Relaxed structures: RbNbS3

In RbNbS3, every S atom was replaced by Se or Te. Each began in the structure of RbNbS3, and the atoms and the lattice relaxed within its symmetry.

RbNbS3 (Cmc21), relaxed in PBEsol (ABINIT):
{"group": "Cmc2_1", "cell": {"a": 7.073, "b": 12.165, "c": 5.911}, "sites": [["Nb", "4a", 0, 0.4689, 0.3087], ["Rb", "4a", 0, 0.1566, 0.0833], ["S", "4a", 0, 0.3462, 0.6156], ["S", "8b", 0.2394, 0.4129, 0.0764]]}

RbNbS3 (Cmc21), relaxed in r2SCAN (VASP):
{"group": "Cmc2_1", "cell": {"a": 7.153, "b": 12.426, "c": 6.031}, "sites": [["Nb", "4a", 0, 0.47, 0.7993], ["Rb", "4a", 0, 0.1574, 0.5846], ["S", "4a", 0, 0.3514, 0.1097], ["S", "8b", 0.2389, 0.4118, 0.5834]]}

RbNbTe3 (Cmc21), unstable to distortion according to a learned potential, relaxed in r2SCAN (VASP):
{"group": "Cmc2_1", "cell": {"a": 8.077, "b": 13.616, "c": 6.41}, "sites": [["Nb", "4a", 0, 0.4703, 0.3287], ["Rb", "4a", 0, 0.158, 0.0826], ["Te", "4a", 0, 0.3329, 0.6197], ["Te", "8b", 0.2416, 0.414, 0.0647]]}

RbNbSe3 (Cmc21), held on the lattice of RbNbS3, relaxed in PBEsol (ABINIT):
{"group": "Cmc2_1", "cell": {"a": 7.065, "b": 12.172, "c": 5.89}, "sites": [["Nb", "4a", 0, 0.4698, 0.3281], ["Rb", "4a", 0, 0.1586, 0.0826], ["Se", "4a", 0, 0.3285, 0.618], ["Se", "8b", 0.2481, 0.0888, 0.5658]]}

RbNbSe3 (Cmc21), held on the lattice of RbNbS3, relaxed in r2SCAN (VASP):
{"group": "Cmc2_1", "cell": {"a": 7.205, "b": 12.83, "c": 6.299}, "sites": [["Nb", "4a", 0, 0.4693, 0.8635], ["Rb", "4a", 0, 0.1711, 0.5773], ["Se", "4a", 0, 0.3198, 0.0811], ["Se", "8b", 0.2441, 0.4297, 0.5692]]}
